Crystal record: Ca2Mg2SeS3 (Amm2)

This crystal was built from CaMgS2 (Cmcm) by replacing 25% of the S by Se in an ordered pattern.

We optimised the atoms and lattice with plane-wave HSE06 in our DFT code, keeping the symmetry. We then ran the hybrid DD-r2SCANH (our DFT code) on the result. For comparison we relaxed it with r2SCAN (our DFT code) and the machine-learned potential SevenNet-0+D3(BJ).

Computing times, on virtual CPUs of a shared AMD EPYC server
Method | k-points | One run
HSE06 (our DFT code) | 6×4×6 | 62 s on 4 CPUs
r2SCAN (our DFT code) | 6×4×6 | 59 s on 1 CPU
DD-r2SCANH (our DFT code) | 3×3×3 | 65 s on 1 CPU
SevenNet-0+D3(BJ) | n/a | under 1 s on 1 CPU
One run is the wall time to compute the 8-atom cell from scratch, at fixed geometry with those k-points, plus any analysis of its bands, orbitals and charges, which differs between methods. One run of DD-r2SCANH (our DFT code) leaves out the run for its permittivity.

The formation energy's elemental references include the S8 molecule. DD-r2SCANH is a dielectric-dependent global hybrid on r2SCAN, whose share of exact exchange is 1/ε∞. By the cell's electronic permittivity in r2SCAN, 1/ε∞ is 21.8%.

Band gap (eV): HSE06 gives 3.64, r2SCAN gives 3.10, DD-r2SCANH gives 4.49
Formation energy (eV/atom): HSE06 gives −1.825, r2SCAN gives −1.938, SevenNet-0+D3(BJ) gives −1.785
Volume per atom (Å³): HSE06 gives 22.97, r2SCAN gives 22.96, SevenNet-0+D3(BJ) gives 22.26
Harmonic-mean electron mass (m_e): r2SCAN gives 0.582
Harmonic-mean hole mass (m_e): r2SCAN gives 0.90

In HSE06 the gap is indirect. Local-orbital LDA in the program CP2K disagrees on the harmonic-mean electron mass, giving 0.404 m_e.

At 0 K, HSE06 finds it unstable, with imaginary vibration at the zone centre (down to 66i cm⁻¹).

The crystal is orthorhombic (Amm2). Its primitive cell in POSCAR format:
Ca2Mg2SeS3
1.0
4.0967 0 0
0 0 5.5622
2.0484 -8.0659 0
Mg Se S Ca
2 1 3 2
Direct
0.4154 0.75 0.1692
0.5798 0.25 0.8404
0.5707 0.75 0.8586
0.4272 0.25 0.1456
0.8196 0.75 0.3608
0.1817 0.25 0.6366
0.189 0.75 0.6219
0.8165 0.25 0.3669